Relaxed structures: Zr4CdSnC2

In Zr4CdSnC2, one Sn atom in 4 was replaced by Pb or Bi. All runs used one cell of 32 atoms, in which the atoms and the lattice relaxed.

Pb substituting for Sn in Zr4CdSnC2 (P-6m2), 1 in 4, relaxed in LDA (VASP):
{"group": "P-6m2", "cell": {"a": 6.621, "c": 14.707}, "sites": [["C", "2i", "2/3", "1/3", 0.251], ["C", "6n", 0.1668, 0.3335, 0.2515], ["Cd", "1c", "1/3", "2/3", 0], ["Cd", "3j", 0.3331, 0.1666, 0], ["Pb", "1b", 0, 0, 0.5], ["Sn", "3k", 0.5007, 0.0013, 0.5], ["Zr", "2g", 0, 0, 0.1683], ["Zr", "2h", "1/3", "2/3", 0.3364], ["Zr", "6n", 0.0004, 0.5002, 0.1681], ["Zr", "6n", 0.3345, 0.1673, 0.3354]]}

Bi substituting for Sn in Zr4CdSnC2 (P-6m2), 1 in 4, relaxed in LDA (VASP):
{"group": "P-6m2", "cell": {"a": 6.629, "c": 14.671}, "sites": [["Bi", "1b", 0, 0, 0.5], ["C", "2i", "2/3", "1/3", 0.2513], ["C", "6n", 0.1665, 0.333, 0.2517], ["Cd", "1c", "1/3", "2/3", 0], ["Cd", "3j", 0.3339, 0.167, 0], ["Sn", "3k", 0.0006, 0.5003, 0.5], ["Zr", "2g", 0, 0, 0.1684], ["Zr", "2h", "1/3", "2/3", 0.3369], ["Zr", "6n", 0.0008, 0.5004, 0.1684], ["Zr", "6n", 0.3351, 0.1676, 0.3361]]}
